Computed properties of Ge2BiSbSe5 (R3m)

This crystal was modelled from Ge2BiSbTe5 (R3m; itself made from Ge2Bi2Te5 by substitution) by replacing Te by Se.

Structure relaxed by rev-vdW-DF2 in the program VASP.

Computing times, on virtual CPUs of a shared server
Method | k-points | One run
rev-vdW-DF2 (VASP) | 9×9×9 | 3 min on 12 CPUs
r2SCAN (VASP) | 9×9×9 | 9.6 min on 8 CPUs
One run is the wall time to compute the 9-atom cell from scratch, at fixed geometry with those k-points, plus any analysis of its bands, orbitals and charges, which differs between methods.

The density of states is a broadened average over interpolated bands, and can be 20% or more from the value at the Fermi level itself.

The crystal is trigonal (R3m). Its primitive cell in JSON:
{"lattice_angstrom": [[-2.0064, 3.4751, 0.0], [2.0064, 3.4751, 0.0], [0.0, -2.3167, -16.926]], "species": ["Ge", "Ge", "Sb", "Se", "Se", "Se", "Se", "Se", "Bi"], "fractional": [[0.9105, 0.9105, 0.7314], [0.5086, 0.5086, 0.5259], [0.6897, 0.6897, 0.069], [0.3949, 0.3949, 0.1847], [0.2012, 0.2012, 0.6036], [0.8004, 0.8004, 0.4013], [0.9922, 0.9922, 0.9766], [0.6026, 0.6026, 0.8078], [0.0999, 0.0999, 0.2996]]}

Method | Formation energy (eV/atom) | Volume per atom (Å³) | Density of states at E_F (states/eV per atom)
rev-vdW-DF2 | −0.264 | 26.23 | 0.10

It has no band gap in rev-vdW-DF2.